Crystal record: Pb2CdSnTe4 (Imma)

This crystal was built from Pb2CdSnTe4 (Cmmm; itself made from PbTe by substitution) by rearranging the Sn and Pb atoms into a pattern of space group Imma.

r2SCAN: meta-GGA DFT (VASP), gave the structure
PBEsol: plane-wave DFT (VASP), relaxed for itself
PET-OMat-S: machine-learned potential, relaxed for itself
BEEF-vdW: plane-wave DFT (VASP), at the r2SCAN geometry

Computing times, on virtual CPUs of a shared Intel Xeon server
Method | k-points | One run
r2SCAN (VASP) | 5×5×5 | not given
r2SCAN (GPAW) | 5×5×5 | 36 min on 8 CPUs
PBEsol (VASP) | 5×5×5 | not given
BEEF-vdW (VASP) | 5×5×5 | not given
HSE06 (VASP) | 3×3×3 | not given
PET-OMat-S | n/a | under 1 s on 1 CPU
One run is the wall time to compute the 16-atom cell from scratch, at fixed geometry with those k-points, plus any analysis of its bands, orbitals and charges, which differs between methods.

In a related crystal, the density of states within 0.4 eV of E_F still moved on a denser k-mesh. BEEF-vdW is a GGA with nonlocal correlation for dispersion forces, fitted with surface chemistry in mind. The density of states is a broadened average over interpolated bands, and can be 20% or more from the value at the Fermi level itself.

The crystal is orthorhombic, Imma (No. 74), with a = 9.031 Å, b = 12.761 Å, c = 9.020 Å. Its sites are Cd 4c (1/4, 1/4, 1/4); Pb 4d (1/4, 1/4, 3/4), 4b (0, 0, 1/2); Te 4e (0, 1/4, 0.485), 4e (0, 1/4, 0.014), 8g (1/4, 0.0070, 1/4); Sn 4a (0, 0, 0).

At 0 K, PET-OMat-S finds it unstable, with imaginary vibration at the zone centre (down to 34i cm⁻¹).

Formation energy (eV/atom): r2SCAN gives −0.412, PBEsol gives −0.315, PET-OMat-S gives −0.347
Volume per atom (Å³): r2SCAN gives 32.49, PBEsol gives 31.17, PET-OMat-S gives 33.13
Bulk modulus (GPa): PET-OMat-S gives 40
Density of states within 0.4 eV of E_F (states/eV per atom): r2SCAN gives 0.07, PBEsol gives 0.15, BEEF-vdW gives 0.12

It has no band gap in r2SCAN.